Tetragonal Li6Se2ClI from first principles

This crystal was modelled from K6O2BrI (P4/mmm; itself made from K3OI by substitution) by replacing K by Na, then replacing Br by Cl, then replacing Na by Li, then replacing O by Se.

Method
PBE: plane-wave DFT (VASP), gave the structure
G0W0@PBE: many-body GW (VASP), at the PBE geometry
MACE-MPA-0: machine-learned potential, relaxed for itself

Computing times, on virtual CPUs of a shared server
Method | k-points | One run
PBE (VASP) | 6×6×3 | not given
r2SCAN (VASP) | 6×6×3 | not given
HSE06@PBE (GPAW) | 3×3×2 | 84 s on 2 CPUs
G0W0@PBE (VASP) | 3×3×1 | not given
MACE-MPA-0 | n/a | under 1 s on 1 CPU
One run is the wall time to compute the 10-atom cell from scratch, at fixed geometry with those k-points, plus any analysis of its bands, orbitals and charges, which differs between methods.

A machine-learned potential finds that this structure, once disturbed, distorts and gains at least 84 meV per atom. The G0W0@PBE k-mesh misses a band edge, which was reached by a step of 0.17 eV along the PBE bands. Spin-orbit coupling is left out of the properties listed below, though the crystal holds I. The formation energy's elemental references include the I2 molecule.

Structure
The crystal is tetragonal (P4/mmm). Its primitive cell in extended XYZ format, in Å:
10
Lattice="0 0 4.8568 -4.8568 0 0 0 -9.7351 0" pbc="T T T"
Se 0 -7.344 0
Se 0 -2.391 0
Li 0 0 0
Li -2.428 -7.449 0
Li 0 -7.449 2.428
Li 0 -4.868 0
Li -2.428 -2.286 0
Li 0 -2.286 2.428
Cl -2.428 0 2.428
I -2.428 -4.868 2.428

Stability
At 0 K, PBE finds it unstable, with imaginary vibration at the zone centre (down to 137i cm⁻¹).

Properties
Property | Method and value
Band gap (eV) | PBE gives 3.33, G0W0@PBE gives 5.09
Formation energy (eV/atom) | PBE gives −1.236, MACE-MPA-0 gives −1.227
Volume per atom (Å³) | PBE gives 22.96, MACE-MPA-0 gives 22.99
Harmonic-mean electron mass (m_e) | PBE gives 0.340

In PBE the gap is indirect; the valence edge is mainly Se p and I p; the conduction edge is mainly Se s and Li s.